Magnetic moments of Tb2Mn12P7 (P-6)

The starting structure is Materials Project mp-1191573.

Method
VASP relaxed the atoms and the lattice in PBE, with PBE PAW potentials (P, Mn_pv, Tb_3), a 520 eV cutoff, Gaussian smearing of 0.1 eV and 3×3×7 k-points along the computed cell's own vectors. The spins are collinear and spin–orbit coupling is left out, so no moment has an orbital part. An atom's moment is the part within a sphere round it, so the atoms' moments needn't add up to the cell's. In a test, such moments on V to Ni lay typically 0.2 to 0.4 μB from measured ordered moments. In a test, a search of spin orders like the one below ended with antiparallel spins for three in four known antiferromagnets, and with parallel ones for seven in eight ferromagnets.

Computing times, on virtual CPUs of a shared server
Method | k-points | Work | Runs | Total CPU time
PBE (VASP) | 3×3×7 | 1 cell of 21 atoms, relaxed | 6 | 4.4 h
A total includes any relaxation, mostly from another method's geometry, and further runs for band edges, spin states, other properties or references, whose cells and meshes can differ.

The 4f electrons of Tb are frozen in the core, as in Tb³⁺, so no computed moment includes theirs. By Hund's rules the free ion has 9 μB, from spin and orbit together, and a crystal's field can lower that. The PBE formation energy is against the pure elements, each relaxed by the same method, and has no fitted corrections. In a test on known compounds, such values lay typically 0.05 eV per atom from measured enthalpies, and over 0.18 in one case of ten. It doesn't show whether the crystal is stable against other compounds.

Structure
The crystal is hexagonal (P-6). Its 21-atom cell in fractional coordinates:
a, b, c = 9.291, 9.291, 3.604 Å; α, β, γ = 90°, 90°, 120°
P 0.2918 0.881 0
P 0.5891 0.7082 0
P 0.119 0.4109 0
P 0.407 0.2795 0.5
P 0.8725 0.593 0.5
P 0.7205 0.1275 0.5
P 0 0 0
Mn 0.0484 0.6247 0
Mn 0.5764 0.9516 0
Mn 0.3753 0.4236 0
Mn 0.2756 0.1189 0
Mn 0.8433 0.7244 0
Mn 0.8811 0.1567 0
Mn 0.438 0.0442 0.5
Mn 0.6062 0.562 0.5
Mn 0.9558 0.3938 0.5
Mn 0.1038 0.8758 0.5
Mn 0.772 0.8962 0.5
Mn 0.1242 0.228 0.5
Tb 0.6667 0.3333 0
Tb 0.3333 0.6667 0.5

Spin moments in μB, without the 4f electrons of Tb, in the same order of atoms:
PBE: −0.06 −0.06 −0.06 −0.04 −0.04 −0.04 −0.02 1.54 1.54 1.54 −0.47 −0.47 −0.47 1.78 1.78 1.78 2.55 2.55 2.55 −0.07 −0.09

Results
Net spin moment of the 21-atom cell, without the 4f electrons of Tb: PBE gives 15.92 μB
Formation energy: PBE gives −0.706 eV/atom
Volume: PBE gives 12.83 Å³ per atom

In PBE the state given has antiparallel spins that don't cancel, and no gap or one of under 0.1 eV. Its spins started with sizes of 4 μB on Mn. The crystal was first relaxed from a start with parallel spins, and two other patterns of signs were then tried at that geometry. The first state is the one given. The nearest other had antiparallel spins that don't cancel, with a net moment of 12.17 μB for this cell, and lay 10 meV per atom of Mn above it. An order that wasn't tried may lie lower. The relaxation kept the symmetry of the atoms and their starting spins. Any distortions of under 0.02 Å were then averaged out.